Crystal record: PtCu4In (P-6m2)

PtCu4In was modelled from PdNi4In (P-6m2; itself made from Ni2In by substitution) by replacing Pd by Pt, then replacing Ni by Cu.

Method
PBEsol: plane-wave DFT (VASP), gave the structure
MACE-MPA-0: machine-learned potential, relaxed for itself

Computing times, on virtual CPUs of a shared Intel Xeon server
Method | k-points | One run
PBEsol (VASP) | 11×11×8 | 2.3 min on 1 CPU
r2SCAN (VASP) | 11×11×8 | 6.5 min on 2 CPUs
MACE-MPA-0 | n/a | under 1 s on 1 CPU
One run is the wall time to compute the 6-atom cell from scratch, at fixed geometry with those k-points, plus any analysis of its bands, orbitals and charges, which differs between methods.

A machine-learned potential finds that this structure, once disturbed, distorts and gains at least 121 meV per atom. The density of states is a broadened average over interpolated bands, and can be 20% or more from the value at the Fermi level itself.

Properties
Method | Formation energy (eV/atom) | Volume per atom (Å³) | Density of states at E_F (states/eV per atom)
PBEsol | 0.020 | 13.73 | 0.37
MACE-MPA-0 | 0.013 | 14.51 | n/a

It has no band gap in PBEsol.

Stability
At 0 K, MACE-MPA-0 finds it unstable against strain.

Structure
{"space_group": "P-6m2 (No. 187)", "abc_angstrom": [4.305, 4.305, 5.135], "angles": [90, 90, 120], "sites": [["Cu", "2g", 0, 0, 0.2428], ["Cu", "1f", 0.6667, 0.3333, 0.5], ["Cu", "1c", 0.3333, 0.6667, 0], ["Pt", "1e", 0.6667, 0.3333, 0], ["In", "1d", 0.3333, 0.6667, 0.5]]}